Relaxed structures: B7NP6

Biaxial strain was applied to B7NP6 in the (001) plane. Positive strain is tensile. Indices refer to the conventional cell of the ordered crystal (I-4m2). The atoms and the rest of the lattice relaxed, so that the only stress is the imposed one.

B7NP6 (I-4m2), -1.5% biaxial strain in the (001) plane, relaxed in r2SCAN (VASP):
{"group": "I-4m2", "cell": {"a": 3.083, "c": 31.033}, "sites": [["B", "2a", 0, 0, 0], ["B", "4e", 0, 0, 0.1482], ["B", "4e", 0, 0, 0.2776], ["B", "4e", 0, 0, 0.4259], ["N", "2c", 0, 0.5, 0.25], ["P", "4f", 0, 0.5, 0.1112], ["P", "4f", 0, 0.5, 0.5371], ["P", "4f", 0, 0.5, 0.6851]]}

B7NP6 (I-4m2), -1.5% biaxial strain in the (001) plane, relaxed in PBEsol (VASP):
{"group": "I-4m2", "cell": {"a": 3.073, "c": 30.997}, "sites": [["B", "2a", 0, 0, 0], ["B", "4e", 0, 0, 0.1484], ["B", "4e", 0, 0, 0.2771], ["B", "4e", 0, 0, 0.4258], ["N", "2c", 0, 0.5, 0.25], ["P", "4f", 0, 0.5, 0.1113], ["P", "4f", 0, 0.5, 0.5371], ["P", "4f", 0, 0.5, 0.6854]]}

B7NP6 (I-4m2), +1.5% biaxial strain in the (001) plane, relaxed in r2SCAN (VASP):
{"group": "I-4m2", "cell": {"a": 3.177, "c": 30.635}, "sites": [["B", "2a", 0, 0, 0], ["B", "4e", 0, 0, 0.1484], ["B", "4e", 0, 0, 0.2778], ["B", "4e", 0, 0, 0.4258], ["N", "2c", 0, 0.5, 0.25], ["P", "4f", 0, 0.5, 0.1113], ["P", "4f", 0, 0.5, 0.5371], ["P", "4f", 0, 0.5, 0.6853]]}

B7NP6 (I-4m2), +1.5% biaxial strain in the (001) plane, relaxed in PBEsol (VASP):
{"group": "I-4m2", "cell": {"a": 3.167, "c": 30.543}, "sites": [["B", "2a", 0, 0, 0], ["B", "4e", 0, 0, 0.1486], ["B", "4e", 0, 0, 0.2773], ["B", "4e", 0, 0, 0.4257], ["N", "2c", 0, 0.5, 0.25], ["P", "4f", 0, 0.5, 0.1115], ["P", "4f", 0, 0.5, 0.5372], ["P", "4f", 0, 0.5, 0.6855]]}

B7NP6 (I-4m2), +3% biaxial strain in the (001) plane, relaxed in r2SCAN (VASP):
{"group": "I-4m2", "cell": {"a": 3.224, "c": 30.435}, "sites": [["B", "2a", 0, 0, 0], ["B", "4e", 0, 0, 0.1485], ["B", "4e", 0, 0, 0.2779], ["B", "4e", 0, 0, 0.4257], ["N", "2c", 0, 0.5, 0.25], ["P", "4f", 0, 0.5, 0.1114], ["P", "4f", 0, 0.5, 0.5371], ["P", "4f", 0, 0.5, 0.6854]]}

B7NP6 (I-4m2), +3% biaxial strain in the (001) plane, relaxed in PBEsol (VASP):
{"group": "I-4m2", "cell": {"a": 3.214, "c": 30.313}, "sites": [["B", "2a", 0, 0, 0], ["B", "4e", 0, 0, 0.1487], ["B", "4e", 0, 0, 0.2774], ["B", "4e", 0, 0, 0.4256], ["N", "2c", 0, 0.5, 0.25], ["P", "4f", 0, 0.5, 0.1115], ["P", "4f", 0, 0.5, 0.5372], ["P", "4f", 0, 0.5, 0.6857]]}

B7NP6 (I-4m2), +3% biaxial strain in the (001) plane, other dimensions held, relaxed in r2SCAN (VASP):
{"group": "I-4m2", "cell": {"a": 3.224, "c": 30.834}, "sites": [["B", "2a", 0, 0, 0], ["B", "4e", 0, 0, 0.1484], ["B", "4e", 0, 0, 0.2781], ["B", "4e", 0, 0, 0.4258], ["N", "2c", 0, 0.5, 0.25], ["P", "4f", 0, 0.5, 0.1113], ["P", "4f", 0, 0.5, 0.5371], ["P", "4f", 0, 0.5, 0.6853]]}

B7NP6 (I-4m2), +3% biaxial strain in the (001) plane, other dimensions held, relaxed in PBEsol (VASP):
{"group": "I-4m2", "cell": {"a": 3.214, "c": 30.771}, "sites": [["B", "2a", 0, 0, 0], ["B", "4e", 0, 0, 0.1486], ["B", "4e", 0, 0, 0.2775], ["B", "4e", 0, 0, 0.4257], ["N", "2c", 0, 0.5, 0.25], ["P", "4f", 0, 0.5, 0.1114], ["P", "4f", 0, 0.5, 0.5372], ["P", "4f", 0, 0.5, 0.6855]]}
